Relaxed structures: UGeO4

In UGeO4, every U atom was replaced by Zr or Hf. Each began in the structure of UGeO4, and the atoms and the lattice relaxed within its symmetry.

UGeO4 (I41/amd), spin-polarized, relaxed in PBEsol+U:
{"group": "I4_1/amd", "origin": 2, "cell": {"a": 7.11, "c": 6.502}, "sites": [["Ge", "4b", 0, 0.25, 0.375], ["O", "16h", 0, 0.0651, 0.1944], ["U", "4a", 0, 0.25, 0.875]]}

UGeO4 (I41/amd), spin-polarized, relaxed in r2SCAN:
{"group": "I4_1/amd", "origin": 2, "cell": {"a": 7.086, "c": 6.522}, "sites": [["Ge", "4b", 0, 0.25, 0.375], ["O", "16h", 0, 0.0642, 0.197], ["U", "4a", 0, 0.25, 0.875]]}

UGeO4 (I41/amd), spin-polarized, relaxed in HSE06:
{"group": "I4_1/amd", "origin": 2, "cell": {"a": 7.084, "c": 6.494}, "sites": [["Ge", "4b", 0, 0.25, 0.375], ["O", "16h", 0, 0.0649, 0.196], ["U", "4a", 0, 0.25, 0.875]]}

ZrGeO4 (I41/amd), relaxed in PBEsol+U:
{"group": "I4_1/amd", "origin": 2, "cell": {"a": 6.707, "c": 6.262}, "sites": [["Ge", "4b", 0, 0.25, 0.375], ["O", "16h", 0, 0.0629, 0.18], ["Zr", "4a", 0, 0.25, 0.875]]}

HfGeO4 (I41/amd), relaxed in PBEsol:
{"group": "I4_1/amd", "origin": 2, "cell": {"a": 6.672, "c": 6.252}, "sites": [["Ge", "4b", 0, 0.25, 0.375], ["Hf", "4a", 0, 0.25, 0.875], ["O", "16h", 0, 0.0627, 0.1789]]}

HfGeO4 (I41/amd), relaxed in PBEsol+U:
{"group": "I4_1/amd", "origin": 2, "cell": {"a": 6.672, "c": 6.252}, "sites": [["Ge", "4b", 0, 0.25, 0.375], ["Hf", "4a", 0, 0.25, 0.875], ["O", "16h", 0, 0.0627, 0.1789]]}

ZrGeO4 (I41/amd), held on the lattice of UGeO4, relaxed in PBEsol:
{"group": "I4_1/amd", "origin": 2, "cell": {"a": 7.035, "c": 6.523}, "sites": [["Ge", "4b", 0, 0.25, 0.375], ["O", "16h", 0, 0.0682, 0.178], ["Zr", "4a", 0, 0.25, 0.875]]}

ZrGeO4 (I41/amd), held on the lattice of UGeO4, relaxed in PBEsol+U:
{"group": "I4_1/amd", "origin": 2, "cell": {"a": 7.11, "c": 6.502}, "sites": [["Ge", "4b", 0, 0.25, 0.375], ["O", "16h", 0, 0.0701, 0.1765], ["Zr", "4a", 0, 0.25, 0.875]]}

ZrGeO4 (I41/amd), held on the lattice of UGeO4, relaxed in r2SCAN:
{"group": "I4_1/amd", "origin": 2, "cell": {"a": 7.086, "c": 6.522}, "sites": [["Ge", "4b", 0, 0.25, 0.375], ["O", "16h", 0, 0.069, 0.1804], ["Zr", "4a", 0, 0.25, 0.875]]}

ZrGeO4 (I41/amd), held on the lattice of UGeO4, relaxed in HSE06:
{"group": "I4_1/amd", "origin": 2, "cell": {"a": 7.084, "c": 6.494}, "sites": [["Ge", "4b", 0, 0.25, 0.375], ["O", "16h", 0, 0.0698, 0.1796], ["Zr", "4a", 0, 0.25, 0.875]]}
